Mn3FeCr8O16 (Cm)

The starting structure is that of Mg3FeCr8O16 (R3m), with Mg replaced by Mn.

VASP relaxed the atoms and the lattice in PBE+U, with PBE PAW potentials (O, Cr_pv, Mn_pv, Fe_pv), a 520 eV cutoff, Gaussian smearing of 0.05 eV, U = 3.7 eV on Cr d, U = 3.9 eV on Mn d, U = 5.3 eV on Fe d and 5×5×5 k-points along the computed cell's own vectors. r2SCAN was run once at that geometry, with no U, from the same starting spins. Its potential for Cr has the 3p shell in the core. The spins are collinear and spin–orbit coupling is left out, so no moment has an orbital part. An atom's moment is the part within a sphere round it, so the atoms' moments needn't add up to the cell's. In a test, such moments on V to Ni lay typically 0.2 to 0.4 μB from measured ordered moments. In a test, a search of spin orders like the one below ended with antiparallel spins for three in four known antiferromagnets, and with parallel ones for seven in eight ferromagnets.

Computing times, on virtual CPUs of a shared server
Method | k-points | Work | Runs | Total CPU time
PBE+U (VASP) | 5×5×5 | 1 cell of 28 atoms, relaxed | 6 | 9.7 h
r2SCAN (VASP) | 5×5×5 | 1 cell of 28 atoms, fixed geometry | 1 | 3.5 h
A total includes any relaxation, mostly from another method's geometry, and further runs for band edges, spin states, other properties or references, whose cells and meshes can differ.

The PBE+U formation energy is against the pure elements, each relaxed by the same method but with no U on Cr, Mn or Fe. It includes the fitted corrections of Wang et al. (2021) that the Materials Project uses: −0.687 eV for each O, −1.999 eV for each Cr, −1.668 eV for each Mn and −2.256 eV for each Fe. In a test on known compounds, such values lay typically 0.05 eV per atom from measured enthalpies, and over 0.18 in one case of ten. It doesn't show whether the crystal is stable against other compounds.

Net spin moment of the 28-atom cell: PBE+U gives 1.00 μB, r2SCAN gives 1.00 μB
Formation energy: PBE+U gives −2.291 eV/atom
Volume: PBE+U gives 11.27 Å³ per atom

In PBE+U the state given has antiparallel spins that don't cancel, and a gap at the computed k-points. Its spins started with sizes of 4 μB on Cr, 5 μB on Mn and 5 μB on Fe. The crystal was first relaxed from a start with parallel spins, and two other patterns of signs were then tried at that geometry. The lower lay 92 meV per atom of Cr, Fe or Mn below the first state, so it was relaxed in its turn and is the one given. The first had parallel spins, with a net moment of 43.00 μB for this cell. An order that wasn't tried may lie lower. The relaxation kept the symmetry of the atoms and their starting spins. Any distortions of under 0.02 Å were then averaged out. The crystal started in the space group R3m and ended in Cm. That change may belong to this one state at 0 K, and need not be seen in a sample.

The crystal is monoclinic (Cm). Its 28-atom cell in extended XYZ format, in Å:
28
Lattice="-6.0963 0 0 3.0482 -5.2286 -0.0329 3.0482 1.805 9.9138" pbc="T T T"
O 0 -3.437 6.382
O -3.048 -1.696 1.406
O 0 -1.861 8.565
O -3.048 -0.159 3.626
O -1.698 0.987 8.628
O -1.701 -2.501 3.633
O 1.698 0.987 8.628
O 1.701 -2.501 3.633
O 3.048 -1.72 8.454
O 0 0.013 3.506
O 3.048 -3.268 6.255
O 0 -1.543 1.315
O 1.703 -0.925 6.247
O 1.704 -4.424 1.265
O -1.703 -0.925 6.247
O -1.704 -4.424 1.265
Cr -3.048 -5.225 -0.032
Cr 3.048 -1.714 4.938
Cr 3.048 0.034 7.437
Cr -3.048 -3.456 2.443
Cr 4.57 -2.578 7.417
Cr -4.572 -0.847 2.464
Cr 1.527 -2.578 7.417
Cr -1.524 -0.847 2.464
Mn 0 -3.456 4.315
Mn 0 0.025 5.569
Mn 0 -3.478 0.602
Fe 0 0.067 9.27

Spin moments in μB, in the same order of atoms:
PBE+U: 0.00 0.00 0.00 0.00 −0.02 −0.02 −0.02 −0.02 0.02 0.02 0.02 0.02 0.00 0.00 0.00 0.00 2.95 2.94 2.94 2.95 −2.93 −2.93 −2.93 −2.93 −4.57 4.57 4.57 −3.72
r2SCAN: −0.02 −0.04 −0.04 −0.02 −0.04 −0.02 −0.04 −0.02 0.02 0.02 0.02 0.02 0.02 0.02 0.02 0.02 2.90 2.87 2.88 2.89 −2.86 −2.86 −2.86 −2.86 −4.45 4.44 4.44 −3.58